Relaxed structures: GaAlAs2

In GaAlAs2, one Al atom in 7 was replaced by Ni, Ge or Sn. All runs used one cell of 28 atoms, in which the atoms and the lattice relaxed.

Ni substituting for Al in GaAlAs2 (R3m), 1 in 7, spin-polarized, relaxed in PBEsol:
{"group": "R3", "cell": {"a": 10.553, "c": 19.549}, "sites": [["Al", "9b", 0.0509, 0.2414, 0.6659], ["Al", "9b", 0.1412, 0.7157, 0.9998], ["As", "3a", 0, 0, 0.1176], ["As", "3a", 0, 0, 0.625], ["As", "9b", 0.0476, 0.2381, 0.7915], ["As", "9b", 0.0485, 0.238, 0.2913], ["As", "9b", 0.1421, 0.7142, 0.1255], ["As", "9b", 0.1528, 0.7112, 0.6272], ["Ga", "3a", 0, 0, 0.5002], ["Ga", "9b", 0.0465, 0.2347, 0.1658], ["Ga", "9b", 0.1436, 0.7139, 0.502], ["Ni", "3a", 0, 0, 0.9998]]}

Ge substituting for Al in GaAlAs2 (R3m), 1 in 7, relaxed in PBEsol:
{"group": "R3", "cell": {"a": 10.647, "c": 19.66}, "sites": [["Al", "9b", 0.0451, 0.2366, 0.6668], ["Al", "9b", 0.1439, 0.7137, 0], ["As", "3a", 0, 0, 0.1268], ["As", "3a", 0, 0, 0.625], ["As", "9b", 0.0471, 0.2374, 0.2915], ["As", "9b", 0.0477, 0.2381, 0.7918], ["As", "9b", 0.1397, 0.7158, 0.6249], ["As", "9b", 0.1427, 0.7137, 0.1251], ["Ga", "3a", 0, 0, 0.5], ["Ga", "9b", 0.0484, 0.2401, 0.1664], ["Ga", "9b", 0.1431, 0.7143, 0.4995], ["Ge", "3a", 0, 0, 0.9998]]}

Sn substituting for Al in GaAlAs2 (R3m), 1 in 7, relaxed in PBEsol:
{"group": "R3", "cell": {"a": 10.691, "c": 19.786}, "sites": [["Al", "9b", 0.0433, 0.234, 0.6676], ["Al", "9b", 0.1448, 0.712, 0], ["As", "3a", 0, 0, 0.1332], ["As", "3a", 0, 0, 0.6247], ["As", "9b", 0.0459, 0.2382, 0.2921], ["As", "9b", 0.0481, 0.2382, 0.792], ["As", "9b", 0.1312, 0.7182, 0.6225], ["As", "9b", 0.1439, 0.7146, 0.1244], ["Ga", "3a", 0, 0, 0.4997], ["Ga", "9b", 0.0489, 0.2424, 0.1676], ["Ga", "9b", 0.1421, 0.715, 0.4978], ["Sn", "3a", 0, 0, 0.0004]]}
